Relaxed structures: AsSbSTe2

Hydrostatic pressure was applied to AsSbSTe2. The atoms and the lattice relaxed at each pressure.

AsSbSTe2 (R3m), at 1 GPa, relaxed in PBE+D3(BJ) (VASP):
{"group": "R3m", "cell": {"a": 3.995, "c": 28.079}, "sites": [["As", "3a", 0, 0, 0.3908], ["S", "3a", 0, 0, 0.0038], ["Sb", "3a", 0, 0, 0.6118], ["Te", "3a", 0, 0, 0.2131], ["Te", "3a", 0, 0, 0.7805]]}

AsSbSTe2 (R3m), at 2 GPa, relaxed in PBE+D3(BJ) (VASP):
{"group": "R3m", "cell": {"a": 3.977, "c": 27.797}, "sites": [["As", "3a", 0, 0, 0.3911], ["S", "3a", 0, 0, 0.0038], ["Sb", "3a", 0, 0, 0.6116], ["Te", "3a", 0, 0, 0.2122], ["Te", "3a", 0, 0, 0.7813]]}

AsSbSTe2 (R3m), at 3 GPa, relaxed in PBE+D3(BJ) (VASP):
{"group": "R3m", "cell": {"a": 3.96, "c": 27.574}, "sites": [["As", "3a", 0, 0, 0.3913], ["S", "3a", 0, 0, 0.0039], ["Sb", "3a", 0, 0, 0.6114], ["Te", "3a", 0, 0, 0.2115], ["Te", "3a", 0, 0, 0.7819]]}

AsSbSTe2 (R3m), at 4 GPa, relaxed in PBE+D3(BJ) (VASP):
{"group": "R3m", "cell": {"a": 3.943, "c": 27.389}, "sites": [["As", "3a", 0, 0, 0.3914], ["S", "3a", 0, 0, 0.004], ["Sb", "3a", 0, 0, 0.6113], ["Te", "3a", 0, 0, 0.2109], ["Te", "3a", 0, 0, 0.7824]]}
